Relaxed structures: Mg2SnSiN4

In Mg2SnSiN4, a fraction x of the Si atoms was replaced by Ge. Every composition used one cell of 16 atoms with 2 of these sites, and the atoms and the lattice relaxed.

Mg2SnSiN4 (Pc), relaxed in PBEsol (VASP):
{"group": "Pc", "cell": {"a": 5.485, "b": 6.746, "c": 5.454, "beta": 104.33}, "sites": [["Mg", "2a", 0.0008, 0.365, 0.4944], ["Mg", "2a", 0.4975, 0.1153, 0.5073], ["N", "2a", 0.1026, 0.0887, 0.3284], ["N", "2a", 0.1139, 0.342, 0.895], ["N", "2a", 0.6151, 0.375, 0.3901], ["N", "2a", 0.6694, 0.1216, 0.8896], ["Si", "2a", 0.9984, 0.1148, 0.9885], ["Sn", "2a", 0.5022, 0.362, 0.0069]]}

Mg2SnGeN4 (Pc), relaxed in PBEsol (VASP):
{"group": "Pc", "cell": {"a": 5.643, "b": 6.752, "c": 5.63, "beta": 106.61}, "sites": [["Ge", "2a", 0.9981, 0.1178, 0.9939], ["Mg", "2a", 0.4997, 0.1201, 0.5019], ["Mg", "2a", 0.9999, 0.3696, 0.4987], ["N", "2a", 0.1101, 0.1041, 0.348], ["N", "2a", 0.1184, 0.3534, 0.8891], ["N", "2a", 0.6193, 0.3765, 0.3817], ["N", "2a", 0.6529, 0.123, 0.8829], ["Sn", "2a", 0.5016, 0.3665, 0.0038]]}
